Relaxed structures: Cs2ClBr

Films of Cs2ClBr with (10-10) faces were cut to different thicknesses. Each has the bulk's composition, and bare surfaces. Indices refer to the conventional cell of the ordered crystal (R-3m). On the cubic axes of the simpler crystal in which Cl and Br aren't told apart, (10-10) is of the type {211}. The in-plane lattice was held at the bulk's, and all atoms relaxed.

The (10-10) surface of Cs2ClBr (R-3m), 4.4 Å film, relaxed in PBE:
12
Lattice="25.0915 0 0 0 5.1098 0 0 0 15.9502" pbc="T T F"
Cs 14.364 0 3.998
Br 11.92 2.555 4.029
Cl 16.518 2.555 4.601
Cs 9.192 2.555 5.875
Cs 19.21 2.555 6.216
Cl 8.364 0 7.975
Br 20.91 0 7.975
Cs 22.609 2.555 9.735
Cs 7.536 2.555 10.075
Cl 0.209 2.555 11.349
Br 4.808 2.555 11.921
Cs 2.363 0 11.953

The (10-10) surface of Cs2ClBr (R-3m), 5.9 Å film, relaxed in PBE:
16
Lattice="25.0915 0 0 0 5.1098 0 0 0 17.4253" pbc="T T F"
Cs 24.068 2.555 6.723
Br 21.59 0 6.825
Cs 11.586 2.555 7.076
Cl 9.288 0 7.322
Br 2.556 2.555 7.295
Cl 15.016 2.555 7.58
Cs 18.551 2.555 7.619
Cs 6.233 2.555 7.733
Cs 2.13 0 9.692
Cs 14.905 0 9.806
Cl 18.439 0 9.846
Br 5.808 0 10.13
Cl 24.167 2.555 10.103
Cs 21.869 0 10.35
Br 11.865 2.555 10.6
Cs 9.387 0 10.702

The (10-10) surface of Cs2ClBr (R-3m), 7.4 Å film, relaxed in PBE:
20
Lattice="25.0915 0 0 0 5.1098 0 0 0 18.9003" pbc="T T F"
Br 22.658 0 5.915
Cs -0.002 2.555 5.994
Cs 19.904 2.555 6.425
Br 3.443 2.555 6.792
Cl 16.674 2.555 7.485
Cs 14.569 0 7.865
Cs 6.647 2.555 8.387
Cl 19.559 0 8.737
Cs 2.395 0 9.11
Cl 0 2.555 9.45
Br 12.546 2.555 9.45
Cs 22.697 0 9.791
Cl 5.533 0 10.163
Cs 18.444 2.555 10.514
Cs 10.523 0 11.036
Cl 8.417 2.555 11.415
Br 21.648 2.555 12.109
Cs 5.187 2.555 12.475
Cs 0.002 2.555 12.906
Br 2.434 0 12.985

The (10-10) surface of Cs2ClBr (R-3m), 8.9 Å film, relaxed in PBE:
24
Lattice="25.0915 0 0 0 5.1098 0 0 0 20.3754" pbc="T T F"
Cl 16.937 2.555 5.826
Cs 15.114 0 6.352
Cs 8.913 2.555 6.598
Cs 24.298 2.555 7.654
Br 12.104 2.555 7.834
Br 2.868 2.555 8.075
Br 22.032 0 8.158
Cl 7.839 0 8.345
Cs 19.29 2.555 8.277
Cl 17.009 0 9.361
Cs 5.865 2.555 10.007
Cs 14.905 2.555 10.094
Cs 1.822 0 10.282
Cs 10.863 0 10.368
Cl 24.81 2.555 11.015
Cl 8.888 2.555 12.03
Cs 22.529 0 12.098
Br 19.787 2.555 12.217
Br 13.86 0 12.3
Br 4.624 0 12.541
Cs 17.521 0 12.721
Cs 7.815 0 13.778
Cs 1.614 2.555 14.023
Cl 24.882 0 14.549
